Trigonal InGa2Al3P6 from first principles

InGa2Al3P6 was modelled from InGa2Al3N6 (P3m1; itself made from GaAlN2 by substitution) by replacing N by P.

How was it computed?
Structure relaxed by r2SCAN in our DFT code. Relaxed separately: the hybrid HSE06 (VASP).

Computing times, on virtual CPUs of a shared AMD EPYC server
Method | k-points | One run
r2SCAN (our DFT code) | 8×8×2 | 57 s on 1 CPU
HSE06 (VASP) | 4×4×1 | not given
HISS+SOC (our DFT code) | 4×4×1 | 3 min on 4 CPUs
One run is the wall time to compute the 12-atom cell from scratch, at fixed geometry with those k-points, plus any analysis of its bands, orbitals and charges, which differs between methods. Semilocal runs correct the energies, forces and stresses of HSE06 (VASP) and HISS+SOC (our DFT code) for a coarse k-mesh, and a single run's time leaves them out.

The formation energy's elemental references include orthorhombic P. For the thermal conductivity, force constants were fitted to randomly displaced supercells, with k-meshes of their own, for the phonons' Boltzmann equation with three-phonon, four-phonon and isotope scattering. The crystal is perfect, ordered and at its 0 K volume, and conduction and scattering by electrons are left out. With r2SCAN or PBEsol, half of about 90 measured crystals came within a fifth and nine in ten within a factor of 2, not counting the softest and most anharmonic, for which no value is given. A random alloy can conduct several times less than an ordered one, and tens of times less if its masses differ widely. A learned potential lacks long-range dipole forces, and is typically 10 to 25% from DFT. The HSE06 k-mesh is coarse, which can put its gap about 0.05 eV off.

Where are the atoms?
data_InGa2Al3P6
_symmetry_space_group_name_H-M 'P3m1'
_symmetry_Int_Tables_number 156
_cell_length_a 3.905
_cell_length_b 3.905
_cell_length_c 19.336
_cell_angle_alpha 90
_cell_angle_beta 90
_cell_angle_gamma 120
loop_
_atom_site_label
_atom_site_fract_x
_atom_site_fract_y
_atom_site_fract_z
P1 0 0 0.0456
P2 0.3333 0.6667 0.2092
P3 0 0 0.3723
P4 0.3333 0.6667 0.5358
P5 0 0 0.6987
P6 0.3333 0.6667 0.8837
Al1 0.3333 0.6667 0.3323
Al2 0.3333 0.6667 0.659
Al3 0.3333 0.6667 0.0059
Ga1 0 0 0.1684
Ga2 0 0 0.495
In1 0 0 0.8306

What does the calculation predict?
Property | r2SCAN | HSE06
Band gap (eV) | 1.50 | 1.96
Formation energy (eV/atom) | −0.585 | −0.563
Volume per atom (Å³) | 21.28 | 21.22
Mean lattice thermal conductivity at 300 K (W/(m K)) | 37.1 | n/a

In r2SCAN the gap is indirect; the valence edge is mainly P p. Local-orbital optB88-vdW in the program CP2K disagrees on the band gap, giving 1.00 eV. vdW-DF3-opt2 typically makes a semiconductor's gap 1.2 eV too narrow. VdW-DF3-opt2 in the program Quantum ESPRESSO disagrees on the band gap, giving 1.00 eV.

What is known of its stability?
At 0 K, r2SCAN finds no imaginary vibration at the zone centre.